Relaxed structures: CdSnO2

In CdSnO2, every Cd atom was replaced by Mg, Cu or Zn. Each began in the structure of CdSnO2, and the atoms and the lattice relaxed within its symmetry.

ZnSnO2 (P4mm), held on the lattice of CdSnO2, relaxed in PBE+D3(BJ) (VASP):
{"group": "P4mm", "cell": {"a": 3.968, "c": 4.326}, "sites": [["O", "2c", 0, 0.5, 0.965], ["Sn", "1a", 0, 0, 0.2164], ["Zn", "1b", 0.5, 0.5, 0.8536]]}
